Relaxed structures: HfSnSe4

Biaxial strain was applied to HfSnSe4 in the (0001) plane. Positive strain is tensile. The atoms and the rest of the lattice relaxed, so that the only stress is the imposed one.

HfSnSe4 (P-3m1), -1.6% biaxial strain in the (0001) plane, relaxed in PBE+D3(BJ) (VASP):
{"group": "P-3m1", "cell": {"a": 3.712, "c": 12.291}, "sites": [["Hf", "1a", 0, 0, 0], ["Se", "2d", "1/3", "2/3", 0.1291], ["Se", "2d", "1/3", "2/3", 0.6329], ["Sn", "1b", 0, 0, 0.5]]}

HfSnSe4 (P-3m1), -0.8% biaxial strain in the (0001) plane, relaxed in PBE+D3(BJ) (VASP):
{"group": "P-3m1", "cell": {"a": 3.742, "c": 12.238}, "sites": [["Hf", "1a", 0, 0, 0], ["Se", "2d", "1/3", "2/3", 0.1286], ["Se", "2d", "1/3", "2/3", 0.6327], ["Sn", "1b", 0, 0, 0.5]]}

HfSnSe4 (P-3m1), +0.8% biaxial strain in the (0001) plane, relaxed in PBE+D3(BJ) (VASP):
{"group": "P-3m1", "cell": {"a": 3.803, "c": 12.125}, "sites": [["Hf", "1a", 0, 0, 0], ["Se", "2d", "1/3", "2/3", 0.1276], ["Se", "2d", "1/3", "2/3", 0.6323], ["Sn", "1b", 0, 0, 0.5]]}

HfSnSe4 (P-3m1), +1.6% biaxial strain in the (0001) plane, relaxed in PBE+D3(BJ) (VASP):
{"group": "P-3m1", "cell": {"a": 3.833, "c": 12.066}, "sites": [["Hf", "1a", 0, 0, 0], ["Se", "2d", "1/3", "2/3", 0.1271], ["Se", "2d", "1/3", "2/3", 0.6321], ["Sn", "1b", 0, 0, 0.5]]}

HfSnSe4 (P-3m1), +1.6% biaxial strain in the (0001) plane, other dimensions held, relaxed in PBE+D3(BJ) (VASP):
{"group": "P-3m1", "cell": {"a": 3.833, "c": 12.167}, "sites": [["Hf", "1a", 0, 0, 0], ["Se", "2d", "1/3", "2/3", 0.1262], ["Se", "2d", "1/3", "2/3", 0.6312], ["Sn", "1b", 0, 0, 0.5]]}
